Relaxed structures: Cu2ZnGeTe4

In Cu2ZnGeTe4, one Cu atom in 10 (site 2 of 2) was replaced by Co, Ni or Ag. All runs used one cell of 40 atoms, in which the atoms and the lattice relaxed.

Co substituting for Cu (site 2 of 2) in Cu2ZnGeTe4 (I-4), 1 in 10, spin-polarized, relaxed in r2SCAN (our DFT code):
{"group": "I-4", "cell": {"a": 13.472, "c": 12.038}, "sites": [["Co", "2c", 0, 0.5, 0.25], ["Cu", "2a", 0, 0, 0], ["Cu", "8g", 0.0997, 0.1996, 0.7492], ["Cu", "8g", 0.1009, 0.6995, 0.5005], ["Ge", "2d", 0, 0.5, 0.75], ["Ge", "8g", 0.1004, 0.2001, 0.2491], ["Te", "8g", 0.045, 0.354, 0.3776], ["Te", "8g", 0.0481, 0.8454, 0.6232], ["Te", "8g", 0.0525, 0.8551, 0.1238], ["Te", "8g", 0.0549, 0.3474, 0.8752], ["Te", "8g", 0.2453, 0.7531, 0.3772], ["Zn", "2b", 0, 0, 0.5], ["Zn", "8g", 0.0984, 0.7013, 0.999]]}

Co substituting for Cu (site 2 of 2) in Cu2ZnGeTe4 (I-4), 1 in 10, spin-polarized, relaxed in PBEsol (our DFT code) (doubtful):
{"group": "I-4", "cell": {"a": 13.336, "c": 11.927}, "sites": [["Co", "2c", 0, 0.5, 0.25], ["Cu", "2a", 0, 0, 0], ["Cu", "8g", 0.0999, 0.699, 0.4997], ["Cu", "8g", 0.1005, 0.1993, 0.7496], ["Ge", "2d", 0, 0.5, 0.75], ["Ge", "8g", 0.1, 0.2015, 0.2513], ["Te", "8g", 0.0422, 0.3598, 0.3754], ["Te", "8g", 0.0465, 0.8441, 0.6225], ["Te", "8g", 0.0529, 0.8554, 0.1234], ["Te", "8g", 0.0556, 0.3465, 0.8759], ["Te", "8g", 0.2447, 0.7535, 0.3776], ["Zn", "2b", 0, 0, 0.5], ["Zn", "8g", 0.0991, 0.6999, 0.0002]]}

Co substituting for Cu (site 2 of 2) in Cu2ZnGeTe4 (I-4), 1 in 10, spin-polarized, relaxed in r2SCAN+rVV10 (our DFT code):
{"group": "I-4", "cell": {"a": 13.387, "c": 11.975}, "sites": [["Co", "2c", 0, 0.5, 0.25], ["Cu", "2a", 0, 0, 0], ["Cu", "8g", 0.0998, 0.1993, 0.749], ["Cu", "8g", 0.1009, 0.6995, 0.5008], ["Ge", "2d", 0, 0.5, 0.75], ["Ge", "8g", 0.1001, 0.2009, 0.2497], ["Te", "8g", 0.0447, 0.3548, 0.3781], ["Te", "8g", 0.0484, 0.8455, 0.6233], ["Te", "8g", 0.0523, 0.855, 0.1238], ["Te", "8g", 0.055, 0.3473, 0.875], ["Te", "8g", 0.2452, 0.7529, 0.3772], ["Zn", "2b", 0, 0, 0.5], ["Zn", "8g", 0.0985, 0.7012, 0.999]]}

Ni substituting for Cu (site 2 of 2) in Cu2ZnGeTe4 (I-4), 1 in 10, relaxed in r2SCAN (our DFT code):
{"group": "I-4", "cell": {"a": 13.444, "c": 11.969}, "sites": [["Cu", "2a", 0, 0, 0], ["Cu", "8g", 0.0989, 0.6993, 0.4986], ["Cu", "8g", 0.1006, 0.1997, 0.7501], ["Ge", "2d", 0, 0.5, 0.75], ["Ge", "8g", 0.0999, 0.2011, 0.2516], ["Ni", "2c", 0, 0.5, 0.25], ["Te", "8g", 0.0431, 0.3578, 0.3727], ["Te", "8g", 0.0474, 0.8446, 0.6231], ["Te", "8g", 0.0515, 0.8543, 0.1238], ["Te", "8g", 0.0546, 0.3482, 0.8763], ["Te", "8g", 0.2457, 0.7519, 0.3768], ["Zn", "2b", 0, 0, 0.5], ["Zn", "8g", 0.0999, 0.6984, 0.0014]]}

Ni substituting for Cu (site 2 of 2) in Cu2ZnGeTe4 (I-4), 1 in 10, relaxed in PBEsol (our DFT code):
{"group": "I-4", "cell": {"a": 13.337, "c": 11.882}, "sites": [["Cu", "2a", 0, 0, 0], ["Cu", "8g", 0.099, 0.6994, 0.4988], ["Cu", "8g", 0.1007, 0.1998, 0.7504], ["Ge", "2d", 0, 0.5, 0.75], ["Ge", "8g", 0.0997, 0.2011, 0.252], ["Ni", "2c", 0, 0.5, 0.25], ["Te", "8g", 0.0422, 0.3588, 0.3735], ["Te", "8g", 0.046, 0.8437, 0.6226], ["Te", "8g", 0.0527, 0.855, 0.1231], ["Te", "8g", 0.0554, 0.347, 0.8771], ["Te", "8g", 0.2449, 0.7528, 0.377], ["Zn", "2b", 0, 0, 0.5], ["Zn", "8g", 0.1002, 0.6984, 0.0013]]}

Ni substituting for Cu (site 2 of 2) in Cu2ZnGeTe4 (I-4), 1 in 10, relaxed in r2SCAN+rVV10 (our DFT code):
{"group": "I-4", "cell": {"a": 13.372, "c": 11.903}, "sites": [["Cu", "2a", 0, 0, 0], ["Cu", "8g", 0.0988, 0.6993, 0.4986], ["Cu", "8g", 0.1007, 0.1998, 0.7502], ["Ge", "2d", 0, 0.5, 0.75], ["Ge", "8g", 0.0999, 0.201, 0.2517], ["Ni", "2c", 0, 0.5, 0.25], ["Te", "8g", 0.0431, 0.3578, 0.3728], ["Te", "8g", 0.047, 0.8444, 0.6229], ["Te", "8g", 0.0517, 0.8543, 0.1237], ["Te", "8g", 0.0547, 0.3479, 0.8765], ["Te", "8g", 0.2456, 0.752, 0.3769], ["Zn", "2b", 0, 0, 0.5], ["Zn", "8g", 0.1, 0.6984, 0.0015]]}

Ni substituting for Cu (site 2 of 2) in Cu2ZnGeTe4 (I-4), 1 in 10, relaxed in HSE06 (VASP):
{"group": "I-4", "cell": {"a": 13.469, "c": 11.99}, "sites": [["Cu", "2a", 0, 0, 0], ["Cu", "8g", 0.0987, 0.6992, 0.4973], ["Cu", "8g", 0.0998, 0.1998, 0.7501], ["Ge", "2d", 0, 0.5, 0.75], ["Ge", "8g", 0.1006, 0.2009, 0.2506], ["Ni", "2c", 0, 0.5, 0.25], ["Te", "8g", 0.0446, 0.3557, 0.3696], ["Te", "8g", 0.0495, 0.8534, 0.1249], ["Te", "8g", 0.0501, 0.8457, 0.6237], ["Te", "8g", 0.0537, 0.3503, 0.8759], ["Te", "8g", 0.2471, 0.751, 0.3763], ["Zn", "2b", 0, 0, 0.5], ["Zn", "8g", 0.0995, 0.698, 0.0025]]}

Ag substituting for Cu (site 2 of 2) in Cu2ZnGeTe4 (I-4), 1 in 10, relaxed in r2SCAN (our DFT code):
{"group": "I-4", "cell": {"a": 13.542, "c": 12.0}, "sites": [["Ag", "2c", 0, 0.5, 0.25], ["Cu", "2a", 0, 0, 0], ["Cu", "8g", 0.1013, 0.2009, 0.7511], ["Cu", "8g", 0.1025, 0.702, 0.5022], ["Ge", "2d", 0, 0.5, 0.75], ["Ge", "8g", 0.0991, 0.1968, 0.2503], ["Te", "8g", 0.0461, 0.8456, 0.625], ["Te", "8g", 0.0482, 0.3418, 0.3838], ["Te", "8g", 0.0525, 0.8546, 0.1231], ["Te", "8g", 0.0544, 0.3488, 0.8767], ["Te", "8g", 0.2458, 0.7499, 0.3743], ["Zn", "2b", 0, 0, 0.5], ["Zn", "8g", 0.1007, 0.7018, 0.9978]]}

Ag substituting for Cu (site 2 of 2) in Cu2ZnGeTe4 (I-4), 1 in 10, relaxed in PBEsol (our DFT code):
{"group": "I-4", "cell": {"a": 13.431, "c": 11.912}, "sites": [["Ag", "2c", 0, 0.5, 0.25], ["Cu", "2a", 0, 0, 0], ["Cu", "8g", 0.1012, 0.2009, 0.7509], ["Cu", "8g", 0.1025, 0.702, 0.5023], ["Ge", "2d", 0, 0.5, 0.75], ["Ge", "8g", 0.099, 0.197, 0.2502], ["Te", "8g", 0.045, 0.8448, 0.6244], ["Te", "8g", 0.0472, 0.3434, 0.3843], ["Te", "8g", 0.0539, 0.8554, 0.1224], ["Te", "8g", 0.0553, 0.3475, 0.8771], ["Te", "8g", 0.245, 0.7512, 0.3749], ["Zn", "2b", 0, 0, 0.5], ["Zn", "8g", 0.1006, 0.7018, 0.9977]]}

Ag substituting for Cu (site 2 of 2) in Cu2ZnGeTe4 (I-4), 1 in 10, relaxed in r2SCAN+rVV10 (our DFT code):
{"group": "I-4", "cell": {"a": 13.466, "c": 11.934}, "sites": [["Ag", "2c", 0, 0.5, 0.25], ["Cu", "2a", 0, 0, 0], ["Cu", "8g", 0.1014, 0.201, 0.7511], ["Cu", "8g", 0.1026, 0.7021, 0.5023], ["Ge", "2d", 0, 0.5, 0.75], ["Ge", "8g", 0.099, 0.1968, 0.2502], ["Te", "8g", 0.0458, 0.8455, 0.6249], ["Te", "8g", 0.048, 0.342, 0.384], ["Te", "8g", 0.0528, 0.8547, 0.1229], ["Te", "8g", 0.0545, 0.3487, 0.8768], ["Te", "8g", 0.2458, 0.7501, 0.3743], ["Zn", "2b", 0, 0, 0.5], ["Zn", "8g", 0.1007, 0.7018, 0.9978]]}

Ag substituting for Cu (site 2 of 2) in Cu2ZnGeTe4 (I-4), 1 in 10, relaxed in HSE06 (VASP):
{"group": "I-4", "cell": {"a": 13.593, "c": 12.012}, "sites": [["Ag", "2c", 0, 0.5, 0.25], ["Cu", "2a", 0, 0, 0], ["Cu", "8g", 0.1015, 0.201, 0.7509], ["Cu", "8g", 0.1024, 0.7017, 0.502], ["Ge", "2d", 0, 0.5, 0.75], ["Ge", "8g", 0.0993, 0.1967, 0.2505], ["Te", "8g", 0.0478, 0.8466, 0.6257], ["Te", "8g", 0.049, 0.3407, 0.3822], ["Te", "8g", 0.0504, 0.8534, 0.1243], ["Te", "8g", 0.053, 0.3508, 0.8757], ["Te", "8g", 0.2473, 0.7479, 0.3736], ["Zn", "2b", 0, 0, 0.5], ["Zn", "8g", 0.1006, 0.7016, 0.9983]]}

Ag substituting for Cu (site 2 of 2) in Cu2ZnGeTe4 (I-4), 1 in 10, relaxed in HISS (our DFT code):
{"group": "I-4", "cell": {"a": 13.554, "c": 11.954}, "sites": [["Ag", "2c", 0, 0.5, 0.25], ["Cu", "2a", 0, 0, 0], ["Cu", "8g", 0.1016, 0.2011, 0.7509], ["Cu", "8g", 0.1023, 0.7016, 0.502], ["Ge", "2d", 0, 0.5, 0.75], ["Ge", "8g", 0.0994, 0.1966, 0.2505], ["Te", "8g", 0.0484, 0.8474, 0.626], ["Te", "8g", 0.0496, 0.8525, 0.1246], ["Te", "8g", 0.0498, 0.3399, 0.3818], ["Te", "8g", 0.0522, 0.3517, 0.8754], ["Te", "8g", 0.2471, 0.2518, 0.1266], ["Zn", "2b", 0, 0, 0.5], ["Zn", "8g", 0.1005, 0.7016, 0.9984]]}

Ag substituting for Cu (site 2 of 2) in Cu2ZnGeTe4 (I-4), 1 in 10, relaxed in LDA (CP2K):
{"group": "I-4", "cell": {"a": 13.379, "c": 11.855}, "sites": [["Ag", "2c", 0, 0.5, 0.25], ["Cu", "2a", 0, 0, 0], ["Cu", "8g", 0.1012, 0.2008, 0.7509], ["Cu", "8g", 0.1024, 0.7019, 0.5022], ["Ge", "2d", 0, 0.5, 0.75], ["Ge", "8g", 0.0991, 0.1972, 0.2503], ["Te", "8g", 0.0455, 0.8453, 0.6244], ["Te", "8g", 0.0477, 0.3434, 0.3843], ["Te", "8g", 0.0534, 0.8549, 0.1225], ["Te", "8g", 0.0547, 0.3478, 0.877], ["Te", "8g", 0.2454, 0.7509, 0.3749], ["Zn", "2b", 0, 0, 0.5], ["Zn", "8g", 0.1006, 0.7019, 0.9977]]}
